Relaxed structures: InAl5P2As4

Biaxial strain was applied to InAl5P2As4 in the (010) plane. Positive strain is tensile. Indices refer to the conventional cell of the ordered crystal (Pmm2). On the tetragonal axes of the simpler crystal in which P and As aren't told apart, (010) is of the type {100}. The atoms and the rest of the lattice relaxed, so that the only stress is the imposed one.

InAl5P2As4 (Pmm2), -2.4% biaxial strain in the (010) plane, relaxed in PBEsol (GPAW):
{"group": "Pmm2", "cell": {"a": 3.915, "b": 4.09, "c": 16.616}, "sites": [["Al", "1a", 0, 0, 0.0029], ["Al", "1a", 0, 0, 0.3368], ["Al", "1a", 0, 0, 0.6581], ["Al", "1d", 0.5, 0.5, 0.1696], ["Al", "1d", 0.5, 0.5, 0.5035], ["As", "1b", 0, 0.5, 0.0837], ["As", "1b", 0, 0.5, 0.4177], ["As", "1b", 0, 0.5, 0.7376], ["As", "1c", 0.5, 0, 0.2507], ["In", "1d", 0.5, 0.5, 0.8367], ["P", "1c", 0.5, 0, 0.5783], ["P", "1c", 0.5, 0, 0.9244]]}

InAl5P2As4 (Pmm2), -1.2% biaxial strain in the (010) plane, relaxed in PBEsol (GPAW):
{"group": "Pmm2", "cell": {"a": 3.963, "b": 4.053, "c": 16.821}, "sites": [["Al", "1a", 0, 0, 0.0022], ["Al", "1a", 0, 0, 0.3361], ["Al", "1a", 0, 0, 0.6577], ["Al", "1d", 0.5, 0.5, 0.169], ["Al", "1d", 0.5, 0.5, 0.5028], ["As", "1b", 0, 0.5, 0.0843], ["As", "1b", 0, 0.5, 0.4183], ["As", "1b", 0, 0.5, 0.7385], ["As", "1c", 0.5, 0, 0.2513], ["In", "1d", 0.5, 0.5, 0.8359], ["P", "1c", 0.5, 0, 0.579], ["P", "1c", 0.5, 0, 0.9249]]}

InAl5P2As4 (Pmm2), +1.2% biaxial strain in the (010) plane, relaxed in PBEsol (GPAW):
{"group": "Pmm2", "cell": {"a": 3.989, "b": 4.06, "c": 17.229}, "sites": [["Al", "1a", 0, 0, 0.3431], ["Al", "1a", 0, 0, 0.665], ["Al", "1a", 0, 0, 0.9988], ["Al", "1d", 0.5, 0.5, 0.4983], ["Al", "1d", 0.5, 0.5, 0.8321], ["As", "1b", 0, 0.5, 0.7477], ["As", "1c", 0.5, 0, 0.2601], ["As", "1c", 0.5, 0, 0.5808], ["As", "1c", 0.5, 0, 0.9146], ["In", "1d", 0.5, 0.5, 0.1653], ["P", "1b", 0, 0.5, 0.0742], ["P", "1b", 0, 0.5, 0.4199]]}

InAl5P2As4 (Pmm2), +2.4% biaxial strain in the (010) plane, relaxed in PBEsol (GPAW):
{"group": "Pmm2", "cell": {"a": 3.962, "b": 4.108, "c": 17.434}, "sites": [["Al", "1a", 0, 0, 0.3433], ["Al", "1a", 0, 0, 0.6654], ["Al", "1a", 0, 0, 0.9992], ["Al", "1d", 0.5, 0.5, 0.4987], ["Al", "1d", 0.5, 0.5, 0.8325], ["As", "1b", 0, 0.5, 0.7473], ["As", "1c", 0.5, 0, 0.2595], ["As", "1c", 0.5, 0, 0.5804], ["As", "1c", 0.5, 0, 0.9142], ["In", "1d", 0.5, 0.5, 0.1659], ["P", "1b", 0, 0.5, 0.0739], ["P", "1b", 0, 0.5, 0.4195]]}

InAl5P2As4 (Pmm2), +2.4% biaxial strain in the (010) plane, other dimensions held, relaxed in PBEsol (GPAW):
{"group": "Pmm2", "cell": {"a": 4.02, "b": 4.108, "c": 17.434}, "sites": [["Al", "1a", 0, 0, 0.343], ["Al", "1a", 0, 0, 0.6651], ["Al", "1a", 0, 0, 0.9989], ["Al", "1d", 0.5, 0.5, 0.4984], ["Al", "1d", 0.5, 0.5, 0.8321], ["As", "1b", 0, 0.5, 0.7476], ["As", "1c", 0.5, 0, 0.2599], ["As", "1c", 0.5, 0, 0.5807], ["As", "1c", 0.5, 0, 0.9146], ["In", "1d", 0.5, 0.5, 0.1654], ["P", "1b", 0, 0.5, 0.0743], ["P", "1b", 0, 0.5, 0.4198]]}
